Relaxed structures from a DFT study of Mo on Mg's site in MgAl2O4 (Fd-3m)

They can include metastable forms and reference structures, such as a clean host or a free molecule. Learned potentials proposed many of the starting structures, and made any amorphous part.

A periodic cell (Al24Mg11MoO48, charge +4), relaxed in r2SCAN:
84
Lattice="-8.0847 -4.0424 4.0424 -4.0424 4.0424 8.0847 -4.0424 8.0847 -4.0424" pbc="T T T"
Al -4.032 5.903 -2.023
O -5.894 6.204 -1.946
O -4.102 6.224 -0.17
O -5.899 8 -0.16
Al -2.147 2.002 0.007
O -10.095 4.017 -0.004
Al -7.947 4.053 -0.003
Al -6.023 6.082 -0.027
O -3.967 1.889 0.125
O -6.118 4.183 0.091
O -7.965 5.963 0.097
Mg -7.083 1.008 1.026
Mo -11.115 5.051 1.009
Mg -7.074 9.096 0.997
O -3.969 0.111 1.908
O -10.215 1.881 1.909
O -2.11 1.884 1.896
O -7.982 4.187 1.879
O -6.116 5.97 1.87
Al -2.148 -0.005 2.013
Al -4.068 2.024 2.027
O -12.128 4.025 2.03
Al -6.024 4.045 2.015
O -10.094 6.086 2.021
Al -7.947 6.07 2.003
O -5.971 2.149 2.126
O -4.134 3.922 2.104
O -8.235 7.933 2.101
O -8.17 -0.17 2.175
Mg -5.07 -0.994 3.016
Mg -9.088 3.055 3.034
Mg -5.021 7.042 3.029
O -4.153 2.131 3.927
O -5.939 3.967 3.911
O -8.248 6.133 3.875
O -10.022 7.932 3.888
O -8.091 -2.015 4.031
O -9.947 -0.17 3.952
Al -8.082 0.144 4.04
Al -6.058 2.067 4.025
Al -4.039 4.031 4.003
Al -8.097 8.033 4.025
O -10.242 4.188 4.141
O -6.19 0.111 4.161
O -7.971 1.968 4.152
Al -12.125 4.054 4.173
O -12.025 5.964 4.158
Al -10.119 6.071 4.18
O -6.177 8.106 4.161
O -7.964 9.964 4.16
Mg -11.096 1.009 5.04
Mg -7.072 5.048 5.05
Mg -11.125 9.096 5.049
O -7.96 0.11 5.931
O -6.184 1.967 5.938
O -7.962 8.105 5.946
O -12.032 4.183 6.004
O -3.909 4.152 5.965
O -10.252 5.97 6.01
Al -6.069 0.145 6.054
Al -8.097 2.067 6.065
Al -10.108 4.044 6.099
Al -12.15 6.081 6.1
Al -6.042 8.024 6.08
O -9.995 2.149 6.152
O -8.212 3.967 6.184
O -5.897 6.119 6.225
O -14.069 6.203 6.228
O -12.283 7.999 6.224
Mg -9.106 -0.994 7.053
Mg -5.057 3.029 7.066
Mg -9.093 7.042 7.102
O -8.194 2.13 7.97
O -10.019 3.922 7.989
O -12.293 6.223 8.02
Al -10.094 2.023 8.054
Al -8.118 4.029 8.084
Al -14.146 5.905 8.091
O -10.215 0.111 8.152
O -11.996 1.89 8.155
O -6.157 4.153 8.213
Al -10.109 -0.007 9.971
O -10.227 1.883 10.013
Al -12.116 2.002 9.974

A periodic cell (Al24Mg11MoO48, charge +2, atomic moments summing to 1.9 μB), relaxed in r2SCAN:
84
Lattice="-8.0847 -4.0424 4.0424 -4.0424 4.0424 8.0847 -4.0424 8.0847 -4.0424" pbc="T T T"
Al -4.042 5.987 -2.02
O -5.932 6.184 -1.924
O -10.006 3.938 -0.094
O -4.135 6.188 -0.133
O -5.934 7.982 -0.129
Al -2.088 2.02 -0.006
Al -8.013 4.04 -0.006
Al -6.048 6.068 -0.01
O -3.945 1.903 0.113
O -6.15 4.162 0.102
O -7.978 5.953 0.106
Mg -7.073 1.009 1.013
Mo -11.121 5.055 1.002
Mg -7.072 9.094 1.006
O -3.942 0.113 1.904
O -10.218 1.906 1.905
O -2.114 1.899 1.899
O -7.981 4.166 1.896
O -6.15 5.957 1.895
Al -2.085 -0.005 2.02
Al -4.051 2.025 2.022
Al -6.044 4.04 2.019
Al -8.014 6.067 2.017
O -8.188 -0.129 2.142
O -5.959 2.136 2.129
O -12.217 3.94 2.117
O -4.143 3.927 2.12
O -10.008 6.161 2.113
O -8.208 7.958 2.119
Mg -5.05 -0.997 3.015
Mg -9.085 3.034 3.038
Mg -5.04 7.061 3.028
O -8.183 -1.921 3.939
O -9.98 -0.129 3.934
O -4.15 2.129 3.93
O -5.947 3.943 3.924
O -8.212 6.158 3.911
O -10.003 7.958 3.915
Al -8.087 0.07 4.034
Al -6.058 2.037 4.032
Al -4.043 4.037 4.026
Al -8.088 8.065 4.034
Al -12.129 4.04 4.109
O -10.227 4.166 4.142
O -12.016 5.953 4.145
Al -10.105 6.068 4.11
O -6.182 0.1 4.155
O -7.971 1.929 4.153
O -6.174 8.161 4.152
O -7.968 9.991 4.155
Mg -11.109 1.009 5.049
Mg -7.072 5.049 5.05
Mg -11.117 9.093 5.051
O -7.967 0.099 5.94
O -6.179 1.927 5.943
O -7.97 8.16 5.948
O -12.02 4.162 5.972
O -3.921 4.156 5.965
O -10.228 5.957 5.973
Al -6.062 0.069 6.061
Al -8.09 2.037 6.065
Al -10.103 4.039 6.078
Al -12.133 6.067 6.075
Al -6.057 8.062 6.065
O -9.993 2.135 6.164
O -8.198 3.943 6.175
O -14.046 6.184 6.19
O -5.934 6.156 6.188
O -12.252 7.982 6.189
Mg -9.107 -0.997 7.073
Mg -5.063 3.023 7.06
Mg -9.094 7.06 7.083
O -8.192 2.129 7.973
O -10.003 3.927 7.979
O -12.255 6.189 7.988
Al -10.1 2.025 8.071
Al -8.097 4.036 8.079
Al -14.142 5.988 8.081
O -10.218 0.113 8.18
O -12.009 1.903 8.177
O -6.157 4.156 8.201
Al -10.103 -0.005 10.037
O -10.223 1.899 10.009
Al -12.128 2.02 10.033

A periodic cell (Al24Mg11MoO48, atomic moments summing to 3.5 μB), relaxed in r2SCAN:
84
Lattice="-8.0847 -4.0424 4.0424 -4.0424 4.0424 8.0847 -4.0424 8.0847 -4.0424" pbc="T T T"
Al -4.056 5.996 -1.987
Al -6.078 8.058 -1.998
O -5.973 6.147 -1.89
O -10.011 3.81 -0.241
O -4.177 6.114 -0.058
O -5.973 7.948 -0.089
Al -2.022 2.031 -0.019
Al -8.1 4.02 -0.022
Al -6.085 6.043 0.011
O -3.926 1.904 0.11
O -6.2 4.136 0.109
O -8.012 5.936 0.116
Mg -7.065 1.022 0.983
Mo -11.138 5.041 1.017
Mg -7.102 9.078 0.988
O -3.938 0.1 1.916
O -10.23 1.888 1.899
O -2.116 1.893 1.9
O -8.009 4.155 1.894
O -6.201 5.939 1.913
Al -4.042 2.014 2.015
Al -6.081 4.033 2.011
Al -8.099 6.071 2.035
O -8.205 -0.074 2.074
O -5.957 2.131 2.119
O -4.16 3.921 2.115
O -8.203 7.985 2.139
O -10.007 6.294 2.245
O -12.25 3.798 2.259
Mg -5.087 -1.023 3.032
Mg -9.138 3.046 3.01
Mg -5.071 7.058 3.018
O -8.19 -1.789 3.8
O -9.998 -0.101 3.917
O -4.157 2.133 3.916
O -5.958 3.937 3.913
O -8.204 6.173 3.947
Al -8.084 0.064 4.003
Al -6.064 2.036 4.032
Al -4.044 4.039 4.012
O -9.999 8.01 3.974
O -7.979 1.95 4.134
Al -12.137 3.998 4.105
Al -10.116 6.084 4.096
Al -8.102 8.078 4.051
O -6.192 8.165 4.139
O -6.172 0.139 4.15
O -10.221 4.154 4.177
O -12.021 5.93 4.167
O -7.987 9.975 4.165
Mg -7.076 5.045 5.044
Mg -11.1 0.992 5.071
Mg -11.137 9.106 5.064
O -7.977 0.141 5.935
O -3.934 4.156 5.911
O -6.168 1.949 5.951
O -12.014 4.134 5.979
O -10.225 5.95 5.979
Al -6.064 8.079 6.048
O -7.978 8.162 5.965
Al -6.069 0.063 6.087
Al -8.08 2.04 6.053
Al -10.099 4.042 6.074
Al -12.142 6.046 6.061
O -14.041 6.121 6.125
O -9.984 2.138 6.166
O -8.188 3.942 6.178
O -5.955 6.173 6.15
O -12.245 7.957 6.15
Mg -9.058 -1.033 7.048
Mg -5.023 3.05 7.083
Mg -9.102 7.067 7.091
O -8.187 2.136 7.965
O -9.984 3.93 7.974
O -12.249 6.153 7.958
O -10.209 0.096 8.146
Al -10.093 2.016 8.063
Al -8.076 4.038 8.087
Al -14.163 6.003 8.052
O -12.01 1.907 8.153
O -6.154 4.157 8.21
Al -10.11 -0.038 10.033
O -10.212 1.895 9.958
Al -12.124 2.044 10.035

A periodic cell (Al24Mg11MoO48, charge -2, atomic moments summing to 3.4 μB), relaxed in r2SCAN:
84
Lattice="-8.0847 -4.0424 4.0424 -4.0424 4.0424 8.0847 -4.0424 8.0847 -4.0424" pbc="T T T"
Al -4.029 6.095 -2.002
O -5.971 6.137 -1.862
O -9.949 3.902 -0.183
O -4.141 6.173 -0.081
O -5.978 7.973 -0.078
Al -2.088 1.897 -0.037
Al -8.099 4.066 -0.008
Al -6.064 6.071 0.014
O -3.997 1.872 0.102
O -6.182 4.161 0.109
O -7.966 5.973 0.13
Mo -11.237 5.506 0.885
Mg -7.094 9.151 0.985
Mg -7.105 0.978 1.052
O -2.212 1.836 1.892
O -7.971 4.182 1.92
O -6.162 5.964 1.917
O -4.082 0.072 1.982
O -10.171 1.902 1.952
Al -4.096 1.973 2.005
Al -6.071 4.044 2
Al -8.052 6.11 2.049
Al -2.104 -0.051 2.051
Al -10.063 -0.017 2.059
O -5.993 2.15 2.12
O -4.164 3.92 2.053
Al -10.019 8.229 2.104
O -8.153 -0.221 2.179
O -12.306 3.902 2.173
O -8.108 8.045 2.198
O -9.872 6.303 2.251
Mg -9.082 3.06 3.04
Mg -5.053 7.096 3.027
Mg -5.236 -1.08 3.132
O -8.59 -2.862 3.531
O -4.135 2.146 3.852
O -5.938 3.963 3.888
Al -3.972 4.002 3.925
O -9.943 -0.222 3.969
Al -12.131 4.066 4.023
O -8.146 6.215 3.977
O -9.925 8.045 4.014
Al -6.033 2.101 4.082
Al -10.074 6.111 4.071
Al -8.032 8.126 4.09
Al -7.938 -0.084 4.185
O -7.946 1.936 4.176
O -10.203 4.183 4.152
O -11.992 5.974 4.157
O -6.124 8.234 4.178
O -7.937 10.036 4.185
O -6.009 0.298 4.262
Mg -11.071 0.978 5.017
Mg -7.091 5.017 5.031
Mg -11.137 9.151 5.028
O -3.828 3.972 5.719
O -12.013 4.161 5.94
O -6.104 2.084 6.018
O -10.205 5.964 5.961
O -7.944 8.233 5.999
O -7.861 0.299 6.114
Al -8.041 2.101 6.09
O -10.002 2.15 6.129
Al -10.122 4.044 6.051
Al -12.108 6.071 6.059
O -6.053 6.214 6.068
O -12.2 7.973 6.145
O -8.234 3.963 6.185
O -13.984 6.137 6.151
Mg -8.99 -1.079 6.887
Mg -9.096 7.096 7.07
Mg -4.953 3.265 7.169
O -10.14 0.072 8.041
Al -10.118 1.973 8.026
O -8.27 2.146 7.988
O -10.07 3.919 7.958
O -12.204 6.173 7.982
O -12.02 1.872 8.125
Al -14.124 6.095 8.094
Al -8.197 4.002 8.151
O -6.403 3.973 8.294
O -10.23 1.837 9.91
Al -10.071 -0.051 10.019
Al -12.16 1.897 10.033

A periodic cell (Al24Mg11MoO48, charge -4, atomic moments summing to 1.8 μB), relaxed in r2SCAN:
84
Lattice="-8.0847 -4.0424 4.0424 -4.0424 4.0424 8.0847 -4.0424 8.0847 -4.0424" pbc="T T T"
Al -4.141 6.084 -2.034
Al -2.071 4.091 -1.948
O -6.058 6.126 -1.861
O -9.924 3.865 -0.182
O -4.219 6.169 -0.09
Al -8.092 3.987 0.024
Al -6.115 6.052 0.041
O -6.034 7.941 -0.048
O -4.025 1.876 0.14
Al -1.992 1.983 0.128
O -6.181 4.143 0.159
O -7.992 5.928 0.152
Mg -7.134 9.133 1.012
Mg -7.096 0.944 1.113
O -10.365 1.981 1.923
O -7.987 4.152 1.941
O -4.113 0.067 1.977
O -2.333 1.825 2.042
Al -4.144 1.969 2.03
O -6.194 5.965 1.965
Al -8.151 6.072 2.031
Al -2.18 -0.043 2.082
O -4.191 3.948 2.1
Al -6.082 4.058 2.057
O -6 2.172 2.152
O -12.387 3.912 2.172
O -9.988 6.236 2.165
O -8.183 7.999 2.182
O -8.394 0.313 2.318
O -7.076 -1.586 3.031
Mg -9.123 2.981 3.002
Mg -5.221 -1.147 3.059
Mg -5.042 7.034 3.156
O -10.232 -0.168 3.939
O -4.18 2.136 3.896
O -5.886 4.013 3.939
Al -3.913 3.986 3.945
Al -12.176 4.032 4.029
Al -10.154 6.066 4.014
O -8.233 6.186 3.95
O -10.048 8.008 3.989
Al -7.954 -0.237 4.059
Al -6.05 2.099 4.112
O -10.258 4.127 4.133
Al -8.129 8.101 4.071
O -7.893 2.175 4.22
O -12.043 5.913 4.162
O -6.203 8.219 4.18
O -8.018 9.978 4.152
O -6.064 0.265 4.254
Mo -7.652 -2.767 4.655
Mg -7.124 5.04 5.015
Mg -11.148 1.028 5.061
Mg -11.353 9.148 5.082
O -3.721 3.941 5.756
O -7.9 0.318 5.991
Al -8.002 2.137 6.02
O -6.061 2.074 6.012
O -12.037 4.083 5.972
O -10.214 5.884 5.957
O -6.004 6.245 6.011
Al -13.982 7.978 5.981
O -8.052 8.207 5.956
Al -6.051 0.096 6.112
O -10.013 2.157 6.132
Al -10.121 4.012 6.055
Al -12.101 5.961 6.107
O -8.249 4.03 6.181
O -13.982 6.081 6.165
O -12.061 7.763 6.231
Mg -8.943 -1.134 6.757
Mg -9.132 7.061 7.081
Mg -4.959 3.26 7.211
O -8.135 2.201 7.809
O -10.122 -0.008 7.945
Al -9.991 1.911 8.035
O -10.05 3.886 7.997
O -12.233 6.083 8.039
Al -8.171 4.035 8.117
Al -14.177 6.072 8.105
O -11.911 1.869 8.29
O -6.378 4.038 8.324
O -9.432 1.575 9.707
Al -12.359 1.623 10.221

A periodic cell (Al24Mg11MoO48, charge -3, atomic moments summing to 2.6 μB), relaxed in r2SCAN:
84
Lattice="-8.0847 -4.0424 4.0424 -4.0424 4.0424 8.0847 -4.0424 8.0847 -4.0424" pbc="T T T"
Al -2.081 4.049 -1.962
Al -4.124 6.056 -2.008
O -6.05 6.126 -1.865
O -9.94 3.866 -0.138
O -4.212 6.148 -0.079
O -6.028 7.937 -0.053
Al -8.099 3.993 0.033
Al -6.117 6.045 0.039
O -4 1.896 0.129
Al -1.987 1.965 0.106
O -6.19 4.134 0.162
O -7.993 5.927 0.156
Mg -7.128 9.123 1.006
Mg -7.088 0.941 1.083
O -10.298 1.915 1.94
O -7.993 4.154 1.949
O -4.08 0.083 1.951
O -2.307 1.831 2.023
Al -4.123 1.988 2.032
O -6.199 5.961 1.961
Al -8.151 6.078 2.034
O -8.331 -0.069 2.14
Al -2.163 -0.047 2.068
O -5.996 2.154 2.147
O -4.192 3.948 2.114
Al -6.086 4.056 2.052
O -12.371 3.873 2.201
O -10.005 6.253 2.174
O -8.191 8.008 2.185
Mg -9.145 3.026 3.021
Mg -5.171 -1.119 3.055
Mg -5.058 7.057 3.102
O -6.969 -1.7 3.17
O -10.078 -0.141 3.946
O -4.178 2.162 3.926
O -5.921 3.997 3.935
Al -12.183 4.028 4.049
Al -3.96 4.019 3.994
Al -10.166 6.081 4.03
O -8.244 6.192 3.95
O -10.045 8.021 3.998
Al -7.967 -0.239 4.108
O -7.939 2.017 4.144
Al -6.057 2.076 4.084
O -10.273 4.142 4.138
Al -8.137 8.102 4.075
O -6.063 0.253 4.248
O -12.057 5.923 4.172
O -6.222 8.185 4.181
O -8.01 9.996 4.174
Mo -7.626 -2.799 4.729
Mg -7.123 5.056 5.014
Mg -11.13 0.997 5.052
Mg -11.359 9.156 5.083
O -3.805 4.141 5.858
O -7.906 0.29 6.009
Al -8.027 2.113 5.991
O -6.092 2.071 5.974
Al -10.128 4.022 6.048
O -12.047 4.105 5.97
O -10.231 5.897 5.958
Al -14.026 8.043 6.013
O -8.036 8.191 5.979
Al -6.052 0.1 6.116
O -10.011 2.15 6.118
O -8.253 4.005 6.126
Al -12.128 5.987 6.099
O -6.029 6.168 6.119
O -14.031 6.123 6.178
O -12.1 7.79 6.243
Mg -8.973 -1.123 6.817
Mg -9.152 7.055 7.083
Mg -4.993 3.214 7.159
O -8.118 2.207 7.788
O -10.173 0.001 8.002
Al -9.978 1.926 8.005
O -10.028 3.905 7.97
O -12.25 6.078 8.039
Al -8.153 4.042 8.086
Al -14.176 6.059 8.11
O -11.919 1.921 8.243
O -6.342 4.059 8.274
O -9.444 1.631 9.683
Al -12.278 1.969 10.11

A periodic cell (Al24Mg11MoO48, charge -1, atomic moments summing to 4.1 μB), relaxed in r2SCAN:
84
Lattice="-8.0847 -4.0424 4.0424 -4.0424 4.0424 8.0847 -4.0424 8.0847 -4.0424" pbc="T T T"
Al -4.027 6.078 -2.001
O -5.962 6.148 -1.87
O -9.954 3.892 -0.16
Al -2.124 1.91 -0.052
O -4.136 6.168 -0.085
O -5.961 7.977 -0.091
Al -8.087 4.061 0
Al -6.056 6.069 0.013
O -3.999 1.876 0.103
O -6.175 4.16 0.112
O -7.959 5.974 0.133
Mo -11.183 5.479 0.94
Mg -7.097 0.976 1.043
Mg -7.071 9.138 0.992
O -2.195 1.85 1.883
O -7.965 4.186 1.921
O -6.148 5.961 1.917
Al -10.081 -0.02 2.041
Al -2.081 -0.042 2.04
O -4.043 0.07 1.96
O -10.171 1.889 1.95
Al -4.086 1.973 2.008
Al -6.066 4.04 2.002
O -5.986 2.137 2.124
O -4.156 3.907 2.069
Al -8.026 6.111 2.053
Al -10.032 8.206 2.091
O -8.144 -0.215 2.212
O -12.282 3.891 2.169
O -8.124 8.043 2.177
O -9.845 6.302 2.277
Mg -9.101 3.081 3.021
Mg -5.05 7.095 3.021
Mg -5.179 -1.08 3.101
O -8.546 -2.633 3.576
O -4.145 2.121 3.875
O -5.939 3.948 3.895
Al -3.992 3.996 3.947
O -9.91 -0.214 3.978
Al -12.123 4.061 4.035
O -8.142 6.224 3.98
O -9.945 8.043 3.998
Al -8.015 0.07 4.107
Al -6.035 2.08 4.064
Al -10.069 6.111 4.097
Al -8.043 8.127 4.08
O -6.107 0.228 4.214
O -7.963 1.963 4.16
O -10.202 4.186 4.158
O -11.99 5.974 4.163
O -6.125 8.224 4.176
O -7.941 10.031 4.181
Mg -11.079 0.975 5.026
Mg -7.098 5.012 5.024
Mg -11.131 9.138 5.052
O -3.87 4.013 5.765
O -12.01 4.16 5.948
O -7.909 0.228 6.016
O -6.129 2.031 5.994
O -10.205 5.961 5.975
O -7.946 8.223 5.997
O -9.999 2.137 6.136
Al -8.059 2.081 6.088
Al -10.12 4.04 6.057
Al -12.109 6.069 6.066
O -6.057 6.21 6.065
O -8.227 3.948 6.184
O -13.993 6.149 6.161
O -12.214 7.976 6.162
Mg -9.022 -1.08 6.943
Mg -9.101 7.094 7.072
Mg -4.964 3.227 7.158
Al -10.114 1.974 8.036
O -8.248 2.12 7.977
O -10.053 3.907 7.967
O -12.207 6.168 7.986
O -10.163 0.07 8.079
O -12.02 1.876 8.123
Al -8.176 3.996 8.13
Al -14.123 6.079 8.095
O -6.358 4.014 8.253
O -10.24 1.851 9.928
Al -10.084 -0.041 10.041
Al -12.174 1.91 9.999

A periodic cell (Al24Mg11MoO48, charge +1, atomic moments summing to 2.7 μB), relaxed in r2SCAN:
84
Lattice="-8.0847 -4.0424 4.0424 -4.0424 4.0424 8.0847 -4.0424 8.0847 -4.0424" pbc="T T T"
Al -4.051 5.971 -2.017
O -5.964 6.147 -1.912
O -10.001 3.808 -0.109
O -4.155 6.147 -0.108
O -5.943 7.961 -0.13
Al -2.053 2.04 0.006
Al -8.051 4.012 -0.005
Al -6.064 6.046 -0.01
O -3.933 1.914 0.12
O -6.172 4.141 0.109
O -7.993 5.937 0.104
Mg -7.06 1.013 1.014
Mo -11.119 5.043 1.004
Mg -7.069 9.088 0.986
O -3.937 0.113 1.913
O -10.218 1.874 1.905
O -2.108 1.897 1.91
O -7.993 4.164 1.897
O -6.169 5.953 1.896
Al -2.058 -0.026 2.018
Al -4.04 2.028 2.028
Al -6.056 4.045 2.02
Al -8.053 6.079 2.009
O -8.19 -0.101 2.124
O -5.952 2.145 2.132
O -12.233 3.807 2.122
O -4.143 3.936 2.13
O -10.006 6.289 2.115
O -8.188 7.982 2.122
Mg -5.061 -0.995 3.035
Mg -9.106 3.029 3.016
Mg -5.04 7.056 3.02
O -8.181 -1.793 3.941
O -9.998 -0.101 3.933
O -4.146 2.145 3.932
O -5.945 3.955 3.926
O -8.214 6.16 3.908
O -10.001 7.982 3.935
Al -8.088 0.088 4.034
Al -6.057 2.052 4.038
Al -4.037 4.05 4.036
Al -8.09 8.063 4.032
Al -12.128 4.011 4.072
O -10.226 4.164 4.129
O -12.019 5.937 4.129
Al -10.114 6.079 4.07
O -6.172 0.149 4.15
O -7.972 1.956 4.151
O -6.174 8.143 4.15
O -7.971 9.958 4.151
Mg -11.108 1.012 5.062
Mg -7.072 5.062 5.05
Mg -11.136 9.088 5.053
O -7.972 8.143 5.948
O -7.972 0.149 5.95
O -6.171 1.955 5.951
O -12.014 4.141 5.951
O -3.919 4.165 5.97
O -10.226 5.953 5.953
Al -6.057 0.086 6.066
Al -8.085 2.052 6.066
Al -10.102 4.045 6.066
Al -12.133 6.047 6.058
Al -6.056 8.064 6.066
O -9.991 2.145 6.171
O -8.196 3.956 6.178
O -14.035 6.148 6.159
O -5.931 6.161 6.192
O -12.253 7.961 6.18
Mg -9.088 -0.994 7.062
Mg -5.038 3.03 7.084
Mg -9.103 7.055 7.082
O -8.19 2.145 7.977
O -9.992 3.936 7.979
O -12.231 6.148 7.967
Al -10.095 2.028 8.082
Al -8.086 4.05 8.085
Al -14.139 5.972 8.072
O -10.209 0.113 8.186
O -12.003 1.914 8.19
O -6.152 4.165 8.204
O -10.213 1.897 10.014
Al -10.105 -0.026 10.065
Al -12.116 2.04 10.07

A periodic cell (Al24Mg11MoO48, charge +3, atomic moments summing to 0.9 μB), relaxed in r2SCAN:
84
Lattice="-8.0847 -4.0424 4.0424 -4.0424 4.0424 8.0847 -4.0424 8.0847 -4.0424" pbc="T T T"
Al -4.041 5.928 -2.019
O -5.915 6.186 -1.935
O -4.121 6.195 -0.15
O -5.91 7.985 -0.153
Al -2.112 2.014 0.012
O -10.068 3.958 -0.033
Al -7.991 4.038 0.005
Al -6.039 6.067 -0.019
O -3.95 1.899 0.122
O -6.144 4.164 0.099
O -7.975 5.952 0.097
Mg -7.076 1.008 1.023
Mo -11.123 5.048 1.007
Mg -7.072 9.09 0.996
O -3.949 0.111 1.908
O -10.22 1.881 1.906
O -2.108 1.888 1.904
O -7.986 4.177 1.892
O -6.141 5.963 1.882
Al -2.11 -0.011 2.009
Al -4.057 2.024 2.028
Al -6.037 4.042 2.019
Al -7.99 6.07 2.001
O -5.963 2.143 2.13
O -4.14 3.926 2.117
O -12.16 3.955 2.06
O -10.072 6.141 2.053
O -8.225 7.946 2.108
O -8.179 -0.146 2.162
Mg -5.059 -0.992 3.017
Mg -9.091 3.04 3.035
Mg -5.031 7.046 3.028
O -9.963 -0.146 3.948
O -4.152 2.132 3.931
O -5.945 3.958 3.919
O -8.242 6.14 3.884
O -10.019 7.945 3.901
O -8.122 -1.947 4.002
Al -8.086 0.12 4.039
Al -6.059 2.056 4.031
Al -4.043 4.036 4.02
Al -8.098 8.041 4.028
Al -12.121 4.038 4.136
O -10.234 4.176 4.141
Al -10.125 6.069 4.138
O -6.187 0.113 4.16
O -7.972 1.956 4.154
O -12.029 5.952 4.151
O -6.18 8.121 4.16
O -7.967 9.966 4.16
Mg -11.104 1.008 5.05
Mg -7.074 5.052 5.052
Mg -11.13 9.09 5.055
O -7.967 0.112 5.938
O -6.183 1.952 5.943
O -7.967 8.121 5.947
O -12.028 4.166 5.982
O -3.921 4.157 5.971
O -10.245 5.963 5.986
Al -6.068 0.119 6.058
Al -8.095 2.057 6.067
Al -10.107 4.042 6.089
Al -12.147 6.068 6.089
Al -6.049 8.035 6.077
O -9.996 2.143 6.163
O -8.207 3.958 6.181
O -5.908 6.132 6.218
O -14.063 6.186 6.211
O -12.279 7.986 6.217
Mg -9.11 -0.991 7.068
Mg -5.059 3.023 7.066
Mg -9.098 7.046 7.095
O -8.195 2.132 7.974
O -10.009 3.926 7.985
O -12.278 6.196 8.006
Al -10.098 2.025 8.068
Al -8.106 4.036 8.083
Al -14.145 5.928 8.085
O -10.218 0.112 8.176
O -12.004 1.899 8.176
O -6.154 4.158 8.205
Al -10.118 -0.011 10.015
O -10.222 1.888 10.016
Al -12.114 2.014 10.014

A periodic cell (Al24Mg11MoO48, atomic moments summing to 3.5 μB), relaxed in r2SCAN:
84
Lattice="-8.0847 -4.0424 4.0424 -4.0424 4.0424 8.0847 -4.0424 8.0847 -4.0424" pbc="T T T"
Al -4.072 5.979 -1.978
Al -6.106 8.052 -1.98
O -5.988 6.139 -1.883
O -9.99 3.857 -0.191
O -5.986 7.942 -0.075
Al -2.05 2.04 -0.019
Al -8.111 4.024 -0.006
Al -6.095 6.033 0.021
O -4.192 6.105 -0.046
O -3.941 1.892 0.107
O -6.202 4.129 0.117
O -8.006 5.939 0.119
Mg -7.068 1.017 0.984
Mg -7.101 9.085 1.005
Mo -11.301 5.126 1.114
O -3.95 0.086 1.915
O -10.249 1.884 1.909
O -2.156 1.891 1.907
O -8.002 4.148 1.908
O -6.198 5.937 1.926
Al -4.058 2.007 2.02
Al -6.085 4.03 2.018
Al -8.09 6.06 2.03
O -8.221 -0.07 2.066
O -5.962 2.124 2.122
O -4.167 3.913 2.124
O -8.211 7.981 2.138
O -9.976 6.244 2.193
O -12.28 3.768 2.281
Mg -5.096 -1.037 3.041
Mg -9.149 3.046 3.004
Mg -5.08 7.062 3.034
O -8.205 -1.782 3.78
O -10.017 -0.102 3.917
O -4.165 2.124 3.925
O -5.958 3.931 3.922
O -8.213 6.168 3.942
O -10.015 7.984 3.949
Al -8.103 0.068 3.995
Al -6.072 2.032 4.03
Al -4.04 4.028 4.023
Al -8.111 8.077 4.042
O -6.189 0.133 4.142
O -7.99 1.948 4.13
Al -12.151 3.99 4.124
Al -10.123 6.065 4.085
O -6.207 8.179 4.141
O -10.233 4.144 4.179
O -12.028 5.921 4.185
O -8.001 9.986 4.171
Mg -7.086 5.043 5.04
Mg -11.111 0.987 5.082
Mg -11.139 9.089 5.059
O -7.986 0.144 5.927
O -6.18 1.93 5.942
O -3.938 4.156 5.931
O -12.022 4.131 5.991
O -10.227 5.941 5.976
Al -6.077 8.077 6.043
O -7.996 8.156 5.958
Al -6.078 0.037 6.068
Al -8.089 2.036 6.052
Al -10.106 4.037 6.079
Al -12.146 6.049 6.074
O -5.969 6.171 6.148
O -9.99 2.132 6.17
O -8.189 3.937 6.181
O -14.051 6.136 6.151
O -12.242 7.955 6.159
Mg -9.052 -1.058 7.035
Mg -5.047 3.026 7.061
Mg -9.114 7.06 7.091
O -8.183 2.132 7.965
O -9.988 3.922 7.976
O -12.251 6.153 7.968
Al -10.093 2.003 8.066
Al -8.082 4.03 8.088
Al -14.17 6.039 8.071
O -10.206 0.085 8.158
O -12.014 1.899 8.155
O -6.127 4.161 8.219
O -10.22 1.898 9.956
Al -12.134 2.046 10.027
Al -10.109 -0.026 10.069
